Relaxed structures: AuIn4

Films of AuIn4 with (110) faces were cut to different thicknesses. Each has the bulk's composition, and bare surfaces. The in-plane lattice was held at the bulk's, and all atoms relaxed.

AuIn4 (Ccce), relaxed in PBE (GPAW):
{"group": "Ccce", "origin": 2, "cell": {"a": 6.399, "b": 12.353, "c": 6.51}, "sites": [["Au", "4b", 0, 0.25, 0.75], ["In", "16i", 0.1728, 0.1171, 0.0743]]}

The (110) surface of AuIn4 (Ccce), 8.6 Å film, relaxed in PBE (GPAW):
15
Lattice="6.9558 0 0 0 6.5115 0 0 0 20.926" pbc="T T F"
In 5.807 2.062 6.752
In 2.961 5.449 7.623
In 6.086 5.482 7.572
Au 1.031 3.423 7.881
In 3.407 2.063 8.63
In 0.472 1.07 9.453
In 4.792 4.277 10.281
Au 2.86 6.377 10.463
In 0.928 4.277 10.645
In 5.247 1.07 11.473
In 2.313 2.063 12.296
Au 4.688 3.423 13.045
In 2.759 5.449 13.304
In 6.59 5.482 13.354
In 6.868 2.062 14.175

The (110) surface of AuIn4 (Ccce), 11.4 Å film, relaxed in PBE (GPAW):
20
Lattice="6.9558 0 0 0 6.5115 0 0 0 23.7777" pbc="T T F"
In 6 1.858 6.638
In 6.14 5.322 7.567
Au 1.157 3.331 7.817
In 3.073 5.371 7.8
In 3.591 2.016 8.567
In 0.475 1.054 9.401
In 4.721 4.306 10.517
In 0.872 4.352 10.526
Au 2.862 6.467 10.547
In 5.288 1.211 11.518
In 1.905 2.045 12.26
Au 4.332 3.301 13.231
In 6.321 5.416 13.252
In 2.473 5.462 13.26
In 6.719 2.202 14.376
In 3.602 1.239 15.211
In 4.121 4.396 15.978
Au 6.036 6.437 15.961
In 1.054 4.445 16.211
In 1.193 1.398 17.14
